Relaxed structures: Zr2C

The outermost plane of Zr on both faces of a (001) film of Zr2C was replaced by Ti, V or Hf. The film has 24 atoms in its cell. They relaxed, at the in-plane lattice that an earlier step gave it.

A (001) film of Zr2C, about 9 Å thick, relaxed in PBEsol:
24
Lattice="6.5983 0 0 0 6.5983 0 0 0 20.1156" pbc="T T F"
C 1.667 3.299 6.538
C 4.931 3.299 6.538
Zr 0 1.754 6.676
Zr 3.299 1.782 6.685
Zr 0 4.845 6.676
Zr 3.299 4.817 6.685
Zr 1.559 0 8.93
Zr 5.039 0 8.93
C 0 1.659 8.911
Zr 1.578 3.299 8.864
Zr 5.02 3.299 8.864
C 0 4.939 8.911
C 1.659 0 11.204
C 4.939 0 11.204
Zr 0 1.559 11.186
Zr 0 5.039 11.186
Zr 3.299 1.578 11.252
Zr 3.299 5.02 11.252
Zr 1.754 0 13.44
Zr 4.845 0 13.44
Zr 1.782 3.299 13.43
Zr 4.817 3.299 13.43
C 3.299 1.667 13.578
C 3.299 4.931 13.578

A (001) film of Zr2C, about 9 Å thick, relaxed in r2SCAN:
24
Lattice="6.5983 0 0 0 6.5983 0 0 0 20.1156" pbc="T T F"
C 1.667 3.299 6.453
C 4.931 3.299 6.453
Zr 0 1.744 6.617
Zr 3.299 1.776 6.593
Zr 3.299 4.823 6.593
Zr 0 4.854 6.617
Zr 1.591 3.299 8.813
Zr 5.008 3.299 8.813
Zr 1.563 0 8.922
Zr 5.035 0 8.922
C 0 1.663 8.886
C 0 4.936 8.886
C 1.663 0 11.229
C 4.936 0 11.229
Zr 0 1.563 11.194
Zr 0 5.035 11.194
Zr 3.299 1.591 11.303
Zr 3.299 5.008 11.303
Zr 1.744 0 13.498
Zr 4.854 0 13.498
Zr 1.776 3.299 13.523
Zr 4.823 3.299 13.523
C 3.299 1.667 13.662
C 3.299 4.931 13.662

A (001) film of Zr2C, about 9 Å thick, with Ti for the outermost Zr, relaxed in PBEsol:
24
Lattice="6.5983 0 0 0 6.5983 0 0 0 20.0399" pbc="T T F"
C 1.669 3.299 6.613
C 4.93 3.299 6.613
Ti 0 1.899 6.825
Ti 3.299 1.942 6.809
Ti 0 4.699 6.825
Ti 3.299 4.656 6.809
Zr 1.552 0 8.867
Zr 5.046 0 8.867
C 0 1.658 8.897
Zr 1.584 3.299 8.892
Zr 5.015 3.299 8.892
C 0 4.941 8.897
C 1.658 0 11.142
C 4.941 0 11.142
Zr 3.299 1.584 11.148
Zr 3.299 5.015 11.148
Zr 0 1.552 11.173
Zr 0 5.046 11.173
Ti 1.899 0 13.215
Ti 4.699 0 13.215
Ti 1.942 3.299 13.231
Ti 4.656 3.299 13.231
C 3.299 1.669 13.427
C 3.299 4.93 13.427

A (001) film of Zr2C, about 9 Å thick, with Ti for the outermost Zr, relaxed in r2SCAN:
24
Lattice="6.5983 0 0 0 6.5983 0 0 0 20.0399" pbc="T T F"
C 1.67 3.299 6.536
C 4.928 3.299 6.536
Ti 3.299 1.932 6.729
Ti 3.299 4.666 6.729
Ti 0 1.885 6.773
Ti 0 4.713 6.773
Zr 1.595 3.299 8.841
Zr 5.004 3.299 8.841
Zr 1.558 0 8.858
Zr 5.04 0 8.858
C 0 1.659 8.87
C 0 4.94 8.87
C 1.659 0 11.17
C 4.94 0 11.17
Zr 0 1.558 11.182
Zr 3.299 1.595 11.199
Zr 0 5.04 11.182
Zr 3.299 5.004 11.199
Ti 1.885 0 13.267
Ti 4.713 0 13.267
Ti 1.932 3.299 13.311
Ti 4.666 3.299 13.311
C 3.299 1.67 13.503
C 3.299 4.928 13.503

A (001) film of Zr2C, about 9 Å thick, with V for the outermost Zr, relaxed in PBEsol:
24
Lattice="6.5983 0 0 0 6.5983 0 0 0 20.0399" pbc="T T F"
C 1.518 3.299 6.723
C 5.08 3.299 6.723
V 0 2.017 7.01
V 0 4.581 7.01
V 3.299 2.234 7.074
V 3.299 4.364 7.074
Zr 1.563 0 8.851
Zr 5.035 0 8.851
C 0 1.639 8.941
C 0 4.959 8.941
Zr 1.58 3.299 9.036
Zr 5.018 3.299 9.036
Zr 3.299 1.58 11.004
Zr 3.299 5.018 11.004
C 1.639 0 11.099
C 4.959 0 11.099
Zr 0 1.563 11.189
Zr 0 5.035 11.189
V 2.017 0 13.03
V 4.581 0 13.03
V 2.234 3.299 12.966
V 4.364 3.299 12.966
C 3.299 1.518 13.317
C 3.299 5.08 13.317

A (001) film of Zr2C, about 9 Å thick, with V for the outermost Zr, relaxed in r2SCAN:
24
Lattice="6.5983 0 0 0 6.5983 0 0 0 20.0399" pbc="T T F"
C 1.62 3.299 6.62
C 4.978 3.299 6.62
V 0 2.101 6.96
V 3.299 2.169 6.991
V 3.299 4.429 6.991
V 0 4.497 6.96
Zr 1.581 0 8.856
Zr 5.018 0 8.856
C 0 1.64 8.908
C 0 4.958 8.908
Zr 1.605 3.299 8.979
Zr 4.993 3.299 8.979
C 1.64 0 11.132
C 4.958 0 11.132
Zr 3.299 1.605 11.061
Zr 3.299 4.993 11.061
Zr 0 1.581 11.184
Zr 0 5.018 11.184
V 2.169 3.299 13.049
V 4.429 3.299 13.049
V 2.101 0 13.08
V 4.497 0 13.08
C 3.299 1.62 13.42
C 3.299 4.978 13.42

A (001) film of Zr2C, about 9 Å thick, with Hf for the outermost Zr, relaxed in PBEsol:
24
Lattice="6.5983 0 0 0 6.5983 0 0 0 20.0399" pbc="T T F"
C 1.665 3.299 6.498
C 4.933 3.299 6.498
Hf 0 1.764 6.677
Hf 3.299 1.801 6.702
Hf 0 4.834 6.677
Hf 3.299 4.797 6.702
Zr 1.581 3.299 8.843
Zr 5.018 3.299 8.843
Zr 1.553 0 8.883
Zr 5.045 0 8.883
C 0 1.662 8.877
C 0 4.936 8.877
C 1.662 0 11.162
C 4.936 0 11.162
Zr 0 1.553 11.157
Zr 3.299 1.581 11.197
Zr 0 5.045 11.157
Zr 3.299 5.018 11.197
Hf 1.801 3.299 13.337
Hf 4.797 3.299 13.337
Hf 1.764 0 13.363
Hf 4.834 0 13.363
C 3.299 1.665 13.542
C 3.299 4.933 13.542

A (001) film of Zr2C, about 9 Å thick, with Hf for the outermost Zr, relaxed in r2SCAN:
24
Lattice="6.5983 0 0 0 6.5983 0 0 0 20.0399" pbc="T T F"
C 1.664 3.299 6.414
C 4.935 3.299 6.414
Hf 0 1.759 6.626
Hf 3.299 1.8 6.621
Hf 0 4.839 6.626
Hf 3.299 4.799 6.621
Zr 1.596 3.299 8.794
Zr 5.002 3.299 8.794
Zr 1.558 0 8.874
Zr 5.04 0 8.874
C 0 1.665 8.853
C 0 4.933 8.853
C 1.665 0 11.187
C 4.933 0 11.187
Zr 0 1.558 11.166
Zr 3.299 1.596 11.246
Zr 0 5.04 11.166
Zr 3.299 5.002 11.246
Hf 1.759 0 13.413
Hf 4.839 0 13.413
Hf 1.8 3.299 13.419
Hf 4.799 3.299 13.419
C 3.299 1.664 13.625
C 3.299 4.935 13.625
